Relaxed structures: Fe3NiB2

Biaxial strain was applied to Fe3NiB2 in the (001) plane. Positive strain is tensile. Indices refer to the conventional cell of the ordered crystal (Cmcm). On the tetragonal axes of the simpler crystal in which Fe and Ni aren't told apart, (001) is of the type {001}. The atoms and the rest of the lattice relaxed, so that the only stress is the imposed one.

Fe3NiB2 (Cmcm), -2% biaxial strain in the (001) plane, spin-polarized, relaxed in r2SCAN (VASP):
{"group": "Cmcm", "cell": {"a": 6.967, "b": 7.12, "c": 4.26}, "sites": [["B", "8e", 0.2438, 0, 0], ["Fe", "4c", 0, 0.4162, 0.25], ["Fe", "8g", 0.1666, 0.2542, 0.75], ["Ni", "4c", 0, 0.0816, 0.25]]}

Fe3NiB2 (Cmcm), -2% biaxial strain in the (001) plane, spin-polarized, relaxed in PBEsol (VASP):
{"group": "Cmcm", "cell": {"a": 6.86, "b": 6.998, "c": 4.216}, "sites": [["B", "8e", 0.2487, 0, 0], ["Fe", "4c", 0, 0.417, 0.25], ["Fe", "8g", 0.1667, 0.2521, 0.75], ["Ni", "4c", 0, 0.084, 0.25]]}

Fe3NiB2 (Cmcm), -1% biaxial strain in the (001) plane, spin-polarized, relaxed in r2SCAN (VASP):
{"group": "Cmcm", "cell": {"a": 7.038, "b": 7.193, "c": 4.222}, "sites": [["B", "8e", 0.2435, 0, 0], ["Fe", "4c", 0, 0.4163, 0.25], ["Fe", "8g", 0.1662, 0.2541, 0.75], ["Ni", "4c", 0, 0.0826, 0.25]]}

Fe3NiB2 (Cmcm), -1% biaxial strain in the (001) plane, spin-polarized, relaxed in PBEsol (VASP):
{"group": "Cmcm", "cell": {"a": 6.93, "b": 7.069, "c": 4.178}, "sites": [["B", "8e", 0.2485, 0, 0], ["Fe", "4c", 0, 0.4164, 0.75], ["Fe", "8g", 0.1662, 0.2523, 0.25], ["Ni", "4c", 0, 0.085, 0.75]]}

Fe3NiB2 (Cmcm), +1% biaxial strain in the (001) plane, spin-polarized, relaxed in r2SCAN (VASP):
{"group": "Cmcm", "cell": {"a": 7.181, "b": 7.338, "c": 4.148}, "sites": [["B", "8e", 0.2431, 0, 0], ["Fe", "4c", 0, 0.4158, 0.75], ["Fe", "8g", 0.1653, 0.2545, 0.25], ["Ni", "4c", 0, 0.0841, 0.75]]}

Fe3NiB2 (Cmcm), +1% biaxial strain in the (001) plane, spin-polarized, relaxed in PBEsol (VASP):
{"group": "Cmcm", "cell": {"a": 7.07, "b": 7.212, "c": 4.108}, "sites": [["B", "8e", 0.2481, 0, 0], ["Fe", "4c", 0, 0.4155, 0.25], ["Fe", "8g", 0.1651, 0.2528, 0.75], ["Ni", "4c", 0, 0.087, 0.25]]}

Fe3NiB2 (Cmcm), +2% biaxial strain in the (001) plane, spin-polarized, relaxed in r2SCAN (VASP):
{"group": "Cmcm", "cell": {"a": 7.252, "b": 7.411, "c": 4.111}, "sites": [["B", "8e", 0.2427, 0, 0], ["Fe", "4c", 0, 0.4155, 0.25], ["Fe", "8g", 0.1649, 0.2549, 0.75], ["Ni", "4c", 0, 0.0851, 0.25]]}

Fe3NiB2 (Cmcm), +2% biaxial strain in the (001) plane, spin-polarized, relaxed in PBEsol (VASP):
{"group": "Cmcm", "cell": {"a": 7.14, "b": 7.284, "c": 4.076}, "sites": [["B", "8e", 0.2478, 0, 0], ["Fe", "4c", 0, 0.4152, 0.25], ["Fe", "8g", 0.1645, 0.253, 0.75], ["Ni", "4c", 0, 0.0879, 0.25]]}

Fe3NiB2 (Cmcm), +2% biaxial strain in the (001) plane, other dimensions held, spin-polarized, relaxed in r2SCAN (VASP):
{"group": "Cmcm", "cell": {"a": 7.252, "b": 7.411, "c": 4.185}, "sites": [["B", "8e", 0.2423, 0, 0], ["Fe", "4c", 0, 0.4161, 0.25], ["Fe", "8g", 0.1657, 0.2551, 0.75], ["Ni", "4c", 0, 0.0837, 0.25]]}

Fe3NiB2 (Cmcm), +2% biaxial strain in the (001) plane, other dimensions held, spin-polarized, relaxed in PBEsol (VASP):
{"group": "Cmcm", "cell": {"a": 7.14, "b": 7.284, "c": 4.142}, "sites": [["B", "8e", 0.2478, 0, 0], ["Fe", "4c", 0, 0.4159, 0.25], ["Fe", "8g", 0.1655, 0.2531, 0.75], ["Ni", "4c", 0, 0.0865, 0.25]]}
